Crystal record: CuGe4Se3Te2 (R3m)

This crystal was derived from SnGe4Se3Te2 (R3m; itself made from GeSe by substitution) by replacing Sn by Cu.

Method
Structure relaxed by PBEsol in the program VASP. Relaxed separately: the machine-learned potential PET-OMAD-S.

Computing times, on virtual CPUs of a shared Intel Xeon server
Method | k-points | One run
PBEsol (VASP) | 9×9×9 | 4.4 min on 4 CPUs
PET-OMAD-S | n/a | under 1 s on 1 CPU
One run is the wall time to compute the 10-atom cell from scratch, at fixed geometry with those k-points, plus any analysis of its bands, orbitals and charges, which differs between methods.

A machine-learned potential finds that this structure, once disturbed, distorts and gains at least 23 meV per atom. The density of states is a broadened average over interpolated bands, and can be 20% or more from the value at the Fermi level itself.

Structure
The crystal is trigonal (R3m). Its primitive cell in POSCAR format:
CuGe4Se3Te2
1.0
-1.9723 3.4161 0
1.9723 3.4161 0
1.9723 -1.1387 -16.1074
Ge Se Cu Te
4 3 1 2
Direct
0.0062 0.9969 0.0093
0.5917 0.2042 0.3875
0.3907 0.8047 0.586
0.2068 0.3966 0.8103
0.1931 0.9035 0.2896
0.991 0.5045 0.4865
0.6039 0.6981 0.9058
0.8093 0.5954 0.2139
0.4096 0.2952 0.1144
0.7978 0.1011 0.6967

Properties
Method | Formation energy (eV/atom) | Volume per atom (Å³) | Density of states at E_F (states/eV per atom)
PBEsol | −0.130 | 21.70 | 0.44
PET-OMAD-S | −0.141 | 21.78 | n/a

It has no band gap in PBEsol.

Stability
At 0 K, PET-OMAD-S finds it unstable against strain.